Crystal record: DyLaCdZn (F-43m)

The starting structure is that of MgLa2Tl (Fm-3m), with Mg replaced by Cd and Tl replaced by Zn and half of the La replaced by Dy in one ordered arrangement.

Method
VASP relaxed the cell in LDA, with PBE PAW potentials (Zn, Cd, La, Dy), a 500 eV cutoff, Gaussian smearing of 0.1 eV. A copy was also relaxed with the machine-learned potential SevenNet-l3i5.

Computing times, on virtual CPUs of a shared server
Method | k-points | One run
LDA (VASP) | 8×8×8 | 87 s on 8 CPUs
SevenNet-l3i5 | n/a | under 1 s on 1 CPU
One run is the wall time to compute the 4-atom cell from scratch, at fixed geometry with those k-points, plus any analysis of its bands, orbitals and charges, which differs between methods.

The density of states is a broadened average over interpolated bands, and can be 20% or more from the value at the Fermi level itself. LDA: Without U the 4f levels lie too near the Fermi level. The Fermi velocity is from interpolated bands, which at times puts it 10 to 20% too low. Bulk DyLaCdZn was computed with parallel spins. At its relaxed geometry under LDA, one antiparallel start ends within 15 meV per magnetic atom, so the true order is left open.

Structure
data_DyLaCdZn
_symmetry_space_group_name_H-M 'F-43m'
_symmetry_Int_Tables_number 216
_cell_length_a 7.34
_cell_length_b 7.34
_cell_length_c 7.34
_cell_angle_alpha 90
_cell_angle_beta 90
_cell_angle_gamma 90
loop_
_atom_site_label
_atom_site_fract_x
_atom_site_fract_y
_atom_site_fract_z
Zn1 0 0 0
Cd1 0 0 0.5
La1 0.25 0.25 0.75
Dy1 0.25 0.25 0.25

Stability
At 0 K, SevenNet-l3i5 finds no imaginary vibration in a supercell of 32 atoms.

Properties
Formation energy (eV/atom): LDA gives −0.273, SevenNet-l3i5 gives −0.303
Spin moment per atom (μB): LDA gives 1.18
Volume per atom (Å³): LDA gives 24.71, SevenNet-l3i5 gives 26.77
Bulk modulus (GPa): SevenNet-l3i5 gives 52
Density of states at E_F (states/eV per atom): LDA gives 3.83
Mean Fermi velocity (10⁵ m/s): LDA gives 0.8

It has no band gap in LDA, and the states at the Fermi level are mainly Dy f.